Relaxed structures: MnCoNi2Al4

In MnCoNi2Al4, every Co atom was replaced by Cu or Ru. Each began in the structure of MnCoNi2Al4, and the atoms and the lattice relaxed within its symmetry.

MnCoNi2Al4 (P4/mmm), relaxed in r2SCAN (VASP):
{"group": "P4/mmm", "cell": {"a": 4.069, "c": 5.638}, "sites": [["Al", "4i", 0, 0.5, 0.2586], ["Co", "1b", 0, 0, 0.5], ["Mn", "1d", 0.5, 0.5, 0.5], ["Ni", "1a", 0, 0, 0], ["Ni", "1c", 0.5, 0.5, 0]]}

MnCuNi2Al4 (P4/mmm), spin-polarized, relaxed in r2SCAN (VASP):
{"group": "P4/mmm", "cell": {"a": 4.01, "c": 6.213}, "sites": [["Al", "4i", 0, 0.5, 0.2337], ["Cu", "1b", 0, 0, 0.5], ["Mn", "1d", 0.5, 0.5, 0.5], ["Ni", "1a", 0, 0, 0], ["Ni", "1c", 0.5, 0.5, 0]]}

MnRuNi2Al4 (P4/mmm), spin-polarized, relaxed in r2SCAN (VASP):
{"group": "P4/mmm", "cell": {"a": 4.099, "c": 5.999}, "sites": [["Al", "4i", 0, 0.5, 0.2352], ["Mn", "1d", 0.5, 0.5, 0.5], ["Ni", "1a", 0, 0, 0], ["Ni", "1c", 0.5, 0.5, 0], ["Ru", "1b", 0, 0, 0.5]]}
